Relaxed structures from a DFT study of B on Ta's site in Ta3N5 (Cmcm)

They can include metastable forms and reference structures, such as a clean host or a free molecule. Learned potentials proposed many of the starting structures, and made any amorphous part.

A periodic cell (BN50Ta29, charge +4), relaxed in DD-RSH-CAM:
80
Lattice="0 -10.2616 0 0 0 10.2984 -9.6807 -5.1308 0" pbc="T T T"
Ta -7.73 -11.631 0.592
Ta -3.89 -11.63 0.596
Ta -9.631 -6.485 0.628
Ta -5.766 -6.487 0.607
Ta -1.956 -6.505 0.699
N -9.675 -12.257 0.759
N -5.813 -12.253 0.751
N -7.712 -7.105 0.767
N -3.859 -7.109 0.806
N -1.919 -1.982 0.758
N -7.67 -9.778 1.2
N -3.849 -9.788 1.221
N -0.009 -9.796 1.231
N -5.852 -4.646 1.197
N -2.015 -4.628 1.244
Ta -9.661 -13.423 2.494
Ta -7.645 -8.256 2.541
N -7.763 -12.674 2.569
Ta -3.822 -8.297 2.616
N -5.741 -7.617 2.607
N -9.658 -7.488 2.558
N -1.888 -7.549 2.57
Ta -5.839 -3.126 2.556
Ta -2.002 -3.092 2.557
N -3.892 -2.447 2.578
N -7.845 -9.748 3.919
N -5.743 -4.656 3.906
N -1.81 -4.61 3.911
N -3.803 -9.791 3.961
N -9.392 -14.877 4.169
Ta -9.602 -6.548 4.282
N -5.837 -12.246 4.391
N -7.683 -7.096 4.355
Ta -1.851 -6.404 4.443
N -1.937 -1.976 4.391
N -9.676 -12.469 4.509
Ta -7.718 -11.583 4.505
Ta -3.885 -11.644 4.523
N -3.741 -7.167 4.503
Ta -5.743 -6.467 4.504
B -9.007 -13.731 4.966
N -7.849 -13.481 5.814
Ta -4.099 -8.895 5.821
Ta -7.835 -8.84 5.752
Ta -5.854 -3.769 5.774
Ta -1.938 -3.678 5.797
N -5.882 -8.357 5.896
N -9.673 -7.959 5.899
N -3.859 -3.189 5.898
N -7.833 -10.716 6.333
N -1.875 -5.664 6.292
N -5.831 -5.641 6.332
N -4.027 -10.782 6.369
N -1.707 -9.579 6.432
N -0.935 -10.33 6.55
N -3.781 -7.81 7.559
N -5.858 -13.004 7.652
Ta -7.834 -12.25 7.665
Ta -3.929 -12.297 7.697
N -7.715 -7.794 7.736
N -1.946 -2.695 7.723
Ta -5.779 -7.106 7.751
N -0.058 -7.645 7.865
Ta -9.66 -7.22 7.938
Ta -1.892 -6.923 7.875
N -9.649 -5.597 9.027
N -3.837 -10.753 9.077
N -7.716 -10.738 9.055
N -5.759 -5.616 9.075
N -1.915 -5.548 9.147
N -7.755 -13.398 9.507
N -9.659 -8.306 9.534
N -5.744 -8.28 9.503
N -3.905 -3.148 9.525
Ta -0.011 -8.803 9.624
N -1.96 -8.245 9.573
Ta -7.654 -8.915 9.663
Ta -3.835 -8.919 9.711
Ta -5.849 -3.745 9.668
Ta -2.009 -3.689 9.749

A periodic cell (BN50Ta29, charge +2), relaxed in DD-RSH-CAM:
80
Lattice="0 -10.2616 0 0 0 10.2984 -9.6807 -5.1308 0" pbc="T T T"
Ta -7.717 -11.666 0.613
Ta -3.873 -11.653 0.612
Ta -9.654 -6.508 0.633
Ta -5.778 -6.525 0.62
Ta -1.934 -6.559 0.681
N -9.664 -12.287 0.754
N -5.797 -12.278 0.773
N -7.729 -7.129 0.776
N -3.858 -7.145 0.807
N -1.922 -2.019 0.777
N -7.689 -9.809 1.228
N -3.844 -9.815 1.229
N -0.002 -9.819 1.218
N -5.836 -4.68 1.218
N -1.981 -4.684 1.247
Ta -9.638 -13.441 2.544
N -7.744 -12.689 2.571
Ta -7.661 -8.283 2.567
Ta -3.835 -8.295 2.612
N -5.763 -7.636 2.6
N -1.884 -7.593 2.59
N -9.662 -7.503 2.58
Ta -5.836 -3.158 2.583
Ta -1.985 -3.15 2.583
N -3.884 -2.501 2.598
N -7.809 -9.769 3.945
N -5.794 -4.68 3.933
N -1.783 -4.654 3.946
N -3.85 -9.818 3.961
N -9.369 -14.876 4.071
Ta -9.63 -6.538 4.311
N -5.835 -12.275 4.412
N -3.798 -7.152 4.441
N -7.7 -7.116 4.368
N -1.936 -1.971 4.366
N -9.647 -12.416 4.47
Ta -3.882 -11.685 4.527
Ta -7.745 -11.612 4.543
Ta -5.753 -6.505 4.548
Ta -1.871 -6.495 4.536
B -9.226 -13.778 5.162
Ta -3.952 -8.97 5.807
Ta -7.777 -8.832 5.782
Ta -5.907 -3.775 5.78
Ta -1.931 -3.703 5.78
N -7.88 -13.498 5.867
N -0.798 -9.221 5.917
N -1.832 -8.531 5.883
N -5.841 -8.33 5.929
N -9.669 -7.936 5.921
N -3.851 -3.194 5.895
N -3.944 -10.8 6.384
N -7.799 -10.725 6.362
N -5.822 -5.644 6.364
N -1.911 -5.616 6.352
N -5.838 -13.018 7.668
Ta -7.809 -12.274 7.686
N -3.827 -7.84 7.664
Ta -5.767 -7.161 7.739
N -1.948 -2.743 7.75
Ta -3.903 -2.074 7.712
N -7.727 -7.852 7.766
Ta -1.892 -7.027 7.803
N -0.02 -7.629 7.93
Ta -9.676 -7.262 7.952
N -9.673 -5.63 9.004
N -7.691 -10.761 9.085
N -3.851 -10.789 9.091
N -5.776 -5.649 9.092
N -1.96 -5.62 9.124
N -7.731 -13.433 9.529
N -5.762 -8.31 9.537
N -3.896 -3.186 9.539
Ta -0.003 -8.837 9.622
N -9.674 -8.354 9.553
N -1.949 -8.294 9.571
Ta -7.665 -8.943 9.688
Ta -3.842 -8.938 9.695
Ta -5.837 -3.791 9.685
Ta -2.007 -3.775 9.74

A periodic cell (BN50Ta29, charge +1, net moment 1 μB), relaxed in DD-RSH-CAM:
80
Lattice="0 -10.2616 0 0 0 10.2984 -9.6807 -5.1308 0" pbc="T T T"
Ta -7.722 -11.668 0.612
Ta -3.874 -11.655 0.613
Ta -9.666 -6.507 0.635
Ta -5.786 -6.527 0.622
N -9.668 -12.286 0.741
Ta -1.932 -6.55 0.656
N -5.801 -12.276 0.773
N -7.74 -7.127 0.779
N -3.862 -7.142 0.796
N -1.926 -2.01 0.785
N -7.705 -9.81 1.232
N -3.847 -9.814 1.229
N -0.021 -9.818 1.206
N -5.833 -4.678 1.22
N -1.977 -4.684 1.254
Ta -9.639 -13.449 2.553
N -7.749 -12.672 2.566
Ta -7.673 -8.28 2.57
Ta -3.836 -8.29 2.604
N -5.769 -7.629 2.596
N -1.887 -7.597 2.587
N -9.665 -7.513 2.585
Ta -5.839 -3.155 2.588
Ta -1.989 -3.146 2.582
N -3.893 -2.503 2.596
N -7.815 -9.771 3.943
N -5.805 -4.68 3.936
N -9.294 -14.88 4.005
N -3.852 -9.81 3.952
N -1.783 -4.656 3.951
Ta -9.634 -6.515 4.303
N -5.838 -12.263 4.41
N -7.705 -7.114 4.363
N -3.801 -7.138 4.432
N -1.938 -1.954 4.352
N -9.659 -12.426 4.473
Ta -3.88 -11.663 4.536
Ta -7.755 -11.617 4.543
Ta -1.872 -6.505 4.547
Ta -5.757 -6.519 4.562
B -9.258 -13.822 5.16
Ta -3.848 -8.943 5.811
Ta -7.751 -8.826 5.778
Ta -5.909 -3.772 5.771
Ta -1.929 -3.706 5.774
N -7.882 -13.5 5.861
N -5.824 -8.311 5.919
N -9.666 -7.932 5.92
N -3.85 -3.192 5.893
N -0.767 -9.252 5.957
N -1.842 -8.485 6.019
N -3.903 -10.788 6.38
N -7.788 -10.723 6.359
N -5.818 -5.637 6.372
N -1.924 -5.606 6.362
N -5.828 -13.01 7.667
Ta -7.803 -12.284 7.678
N -3.863 -7.835 7.704
Ta -5.777 -7.166 7.731
Ta -3.895 -2.068 7.712
N -7.735 -7.866 7.767
Ta -1.894 -7.103 7.756
N -1.944 -2.744 7.753
N -0.007 -7.631 7.936
Ta 0.001 -2.135 7.943
N -9.666 -5.642 9.004
N -7.692 -10.761 9.083
N -3.864 -10.784 9.09
N -5.794 -5.649 9.092
N -1.96 -5.626 9.119
N -7.725 -13.434 9.53
N -5.776 -8.309 9.55
N -3.895 -3.184 9.538
Ta -0.001 -8.844 9.62
N -9.679 -8.354 9.555
N -1.949 -8.307 9.557
Ta -7.672 -8.947 9.692
Ta -3.853 -8.927 9.691
Ta -5.833 -3.794 9.685
Ta -2.007 -3.804 9.726

A periodic cell (BN50Ta29), relaxed in DD-RSH-CAM:
80
Lattice="0 -10.2616 0 0 0 10.2984 -9.6807 -5.1308 0" pbc="T T T"
Ta -7.713 -11.65 0.618
Ta -3.876 -11.631 0.618
Ta -5.806 -6.509 0.62
Ta -1.961 -6.503 0.603
N -5.809 -12.249 0.749
N -0.004 -7.132 0.732
Ta -0.016 -1.39 0.68
N -7.748 -7.092 0.772
N -3.871 -7.117 0.773
N -1.96 -1.984 0.78
N -7.694 -9.806 1.232
N -3.872 -9.787 1.225
N -1.996 -4.682 1.244
N -5.832 -4.649 1.207
N -0.034 -9.81 1.291
Ta -7.714 -8.242 2.543
Ta -0.008 -8.242 2.494
N -0.006 -2.472 2.52
N -7.742 -12.641 2.55
Ta -3.868 -8.246 2.58
N -5.787 -7.582 2.559
N -1.901 -7.573 2.606
Ta -5.829 -3.118 2.569
Ta -1.995 -3.147 2.583
N -3.905 -2.468 2.566
N -3.881 -9.757 3.935
N -7.784 -9.725 3.935
N -5.832 -4.632 3.926
N -1.89 -4.66 3.961
N -9.405 -14.736 4.144
N -7.728 -7.075 4.296
Ta -9.646 -6.369 4.255
N -1.942 -1.921 4.292
N -5.803 -12.216 4.39
N -3.863 -7.077 4.368
N -9.594 -12.35 4.463
Ta -3.846 -11.587 4.533
Ta -7.67 -11.541 4.521
Ta -5.803 -6.478 4.525
Ta -1.899 -6.578 4.611
B -9.017 -13.626 4.979
Ta -1.964 -3.744 5.732
N -7.841 -13.435 5.824
Ta -7.717 -8.818 5.774
Ta -3.848 -8.846 5.796
Ta -5.84 -3.76 5.772
N -5.842 -8.245 5.898
N -2.03 -8.177 5.949
N -3.853 -3.174 5.894
N -0.006 -2.877 5.89
N -0.008 -1.368 6.159
N -7.749 -10.693 6.354
N -3.847 -10.743 6.365
N -5.809 -5.604 6.362
N -1.833 -5.567 6.398
N -5.835 -12.977 7.659
Ta -7.801 -12.264 7.694
Ta -3.873 -12.278 7.719
Ta -1.904 -7.169 7.666
N -7.753 -7.9 7.778
N -3.93 -7.847 7.754
Ta -5.814 -7.146 7.754
N -1.953 -2.735 7.784
N 0 -7.678 7.917
Ta -0.018 -2.073 7.986
N -7.728 -10.754 9.066
N -3.89 -10.754 9.079
N -5.818 -5.622 9.077
N -2.008 -5.622 9.102
N -0.004 -0.482 9.078
N -7.732 -13.417 9.531
N -1.961 -8.315 9.53
N -3.909 -3.151 9.531
Ta -0.023 -8.817 9.623
N -5.815 -8.279 9.572
Ta -7.722 -8.935 9.69
Ta -3.884 -8.898 9.678
Ta -5.832 -3.767 9.672
Ta -2.006 -3.798 9.693
N -0.013 -3.238 9.662

A periodic cell (BN50Ta29, charge -2), relaxed in DD-RSH-CAM:
80
Lattice="0 -10.2616 0 0 0 10.2984 -9.6807 -5.1308 0" pbc="T T T"
Ta -7.75 -11.655 0.614
Ta -3.884 -11.632 0.601
Ta -5.829 -6.509 0.616
Ta -1.951 -6.489 0.617
Ta -0.024 -1.352 0.618
N -5.812 -12.248 0.759
N -7.776 -7.106 0.765
N -3.896 -7.101 0.766
N -0.017 -7.101 0.79
N -1.955 -1.967 0.766
N -7.767 -9.794 1.212
N -3.905 -9.79 1.218
N -5.809 -4.654 1.204
N -1.931 -4.633 1.223
N -0.044 -9.797 1.292
N -5.837 -7.577 2.544
N -7.733 -12.718 2.555
Ta -7.764 -8.265 2.559
Ta -3.898 -8.26 2.569
Ta -0.016 -8.264 2.647
N -1.965 -7.633 2.579
Ta -5.832 -3.138 2.591
Ta -1.98 -3.126 2.592
N -3.894 -2.435 2.58
N -0.017 -2.429 2.586
N -7.721 -9.8 3.923
N -3.915 -9.781 3.929
N -5.836 -4.671 3.92
N -2.011 -4.613 3.954
N -9.408 -14.817 4.157
N -0.023 -6.919 4.209
N -3.908 -7.106 4.348
N -5.836 -12.279 4.412
N -7.733 -7.167 4.354
N -1.942 -1.895 4.373
Ta -7.81 -11.648 4.506
Ta -3.897 -11.617 4.545
Ta -9.662 -6.517 4.493
Ta -5.814 -6.517 4.528
Ta -1.907 -6.553 4.591
B -8.898 -14.649 5.54
Ta -7.745 -8.903 5.759
Ta -3.858 -8.841 5.769
Ta -5.856 -3.769 5.779
Ta -1.946 -3.746 5.751
N -7.879 -13.606 5.904
N -5.832 -8.287 5.912
N -9.677 -8.198 5.867
N -2.028 -8.139 5.931
N -3.875 -3.159 5.919
N -7.787 -10.792 6.347
N -9.308 -5.554 6.325
N -3.863 -10.728 6.365
N -5.802 -5.627 6.356
N -1.861 -5.56 6.404
N -5.836 -12.984 7.68
Ta -7.825 -12.312 7.712
Ta -3.858 -12.263 7.698
N -7.753 -7.855 7.713
Ta -5.81 -7.153 7.729
Ta -1.897 -7.156 7.678
Ta -9.622 -7.003 7.67
N -1.91 -2.592 7.71
N -3.917 -7.85 7.756
N -0.022 -7.679 7.946
N -7.763 -10.756 9.076
N -3.908 -10.735 9.074
N -5.824 -5.614 9.068
N -1.977 -5.592 9.109
N -0.026 -0.437 9.099
N -5.847 -8.281 9.546
N -3.874 -3.143 9.505
N -0.006 -3.122 9.512
N -7.737 -13.427 9.562
N -1.976 -8.288 9.56
Ta -7.789 -8.906 9.669
Ta -3.903 -8.882 9.676
Ta -0.041 -8.829 9.705
Ta -5.818 -3.757 9.664
Ta -1.931 -3.743 9.663

A periodic cell (BN50Ta29, charge +3, net moment 1 μB), relaxed in DD-RSH-CAM:
80
Lattice="0 -10.2616 0 0 0 10.2984 -9.6807 -5.1308 0" pbc="T T T"
Ta -7.738 -11.61 0.596
Ta -3.893 -11.629 0.6
Ta -9.644 -6.472 0.617
Ta -5.776 -6.484 0.604
Ta -1.958 -6.496 0.7
N -9.678 -12.229 0.759
N -5.819 -12.241 0.751
N -7.726 -7.09 0.769
N -3.871 -7.102 0.811
N -1.925 -1.971 0.757
N -7.715 -9.751 1.199
N -3.862 -9.782 1.217
N -0.023 -9.776 1.233
N -5.856 -4.641 1.199
N -1.997 -4.618 1.239
Ta -9.658 -13.412 2.493
N -7.756 -12.649 2.562
Ta -3.839 -8.289 2.62
Ta -7.685 -8.223 2.558
N -5.763 -7.606 2.614
N -1.894 -7.553 2.57
N -9.674 -7.443 2.594
Ta -5.838 -3.118 2.555
Ta -1.978 -3.075 2.563
N -3.894 -2.442 2.569
N -7.827 -9.732 3.917
N -5.757 -4.662 3.91
N -1.825 -4.62 3.902
N -3.812 -9.797 3.955
N -9.355 -14.832 4.13
N -5.839 -12.251 4.388
N -7.703 -7.078 4.386
Ta -9.628 -6.49 4.376
Ta -1.855 -6.408 4.442
N -1.956 -2.008 4.395
N -9.664 -12.43 4.505
Ta -7.713 -11.567 4.503
Ta -3.887 -11.647 4.517
N -3.747 -7.168 4.488
Ta -5.745 -6.479 4.512
B -9.011 -13.701 4.963
N -7.852 -13.463 5.816
Ta -4.057 -8.92 5.835
Ta -7.826 -8.836 5.763
Ta -5.857 -3.765 5.767
Ta -1.944 -3.705 5.796
N -5.856 -8.36 5.904
N -3.87 -3.199 5.901
N -0.006 -2.9 5.903
N -7.803 -10.71 6.334
N -1.89 -5.685 6.295
N -5.828 -5.636 6.336
N -4.064 -10.798 6.363
N -0.856 -10.625 6.404
N -1.615 -9.769 6.426
N -3.776 -7.829 7.575
N -5.862 -13.006 7.66
Ta -3.935 -12.305 7.7
Ta -7.83 -12.244 7.671
N -7.733 -7.761 7.72
Ta -5.784 -7.113 7.741
N -1.963 -2.731 7.723
N -0.053 -7.63 7.872
Ta -1.892 -6.943 7.88
Ta -0.013 -2.029 7.873
N -9.631 -5.573 9.046
N -3.85 -10.752 9.074
N -7.731 -10.715 9.055
N -5.762 -5.614 9.072
N -1.924 -5.55 9.144
N -7.753 -13.381 9.511
N -9.677 -8.261 9.521
N -5.761 -8.273 9.5
N -3.908 -3.142 9.533
Ta -0.012 -8.803 9.619
N -1.963 -8.241 9.589
Ta -7.69 -8.889 9.663
Ta -3.844 -8.918 9.704
Ta -5.849 -3.744 9.67
Ta -1.992 -3.683 9.736
